Ag4Zn8Ga (Pmm2)

The starting structure is a calculated one from the Alexandria database (agm006084515).

We optimised the atoms and lattice with plane-wave r2SCAN in our DFT code, keeping the symmetry. For comparison we relaxed it with the machine-learned potential SevenNet-0 and the hybrid HSE06 (our DFT code).

Computing times, on virtual CPUs of a shared Intel Xeon server
Method | k-points | One run
r2SCAN (our DFT code) | 11×7×2 | 2.8 min on 2 CPUs
r2SCAN (VASP) | 11×7×2 | not given
r2SCAN+SOC (our DFT code) | 11×7×2 | 3.2 min on 4 CPUs
HSE06 (our DFT code) | 10×7×2 | 2 min on 8 CPUs
SevenNet-0 | n/a | under 1 s on 1 CPU
One run is the wall time to compute the 13-atom cell from scratch, at fixed geometry with those k-points, plus any analysis of its bands, orbitals and charges, which differs between methods.

HSE06 tends to make a metal's bands too wide and its moments too large, so a GGA is often nearer to measurement. The density of states is a broadened average over interpolated bands, and can be 20% or more from the value at the Fermi level itself. The k-mesh alone can make changes of about 3% in the density of states, so its trend here is hardly resolved.

data_Ag4Zn8Ga
_symmetry_space_group_name_H-M 'Pmm2'
_symmetry_Int_Tables_number 25
_cell_length_a 2.808
_cell_length_b 4.356
_cell_length_c 16.782
_cell_angle_alpha 90
_cell_angle_beta 90
_cell_angle_gamma 90
loop_
_atom_site_label
_atom_site_fract_x
_atom_site_fract_y
_atom_site_fract_z
Zn1 0 0 0.2927
Zn2 0 0 0.5756
Zn3 0 0.5 0.486
Zn4 0 0.5 0.8971
Zn5 0.5 0 0.1459
Zn6 0.5 0 0.8555
Zn7 0.5 0.5 0.0494
Zn8 0.5 0.5 0.3374
Ga1 0 0 0.726
Ag1 0 0 0.9992
Ag2 0 0.5 0.1943
Ag3 0.5 0 0.4361
Ag4 0.5 0.5 0.6426

Method | Formation energy (eV/atom) | Density of states within 0.4 eV of E_F (states/eV per atom)
r2SCAN | 0.014 | 0.26
SevenNet-0 | −0.039 | n/a
HSE06 | −0.014 | 0.22

At 0 K, PBEsol in our DFT code finds almost no stiffness against one strain.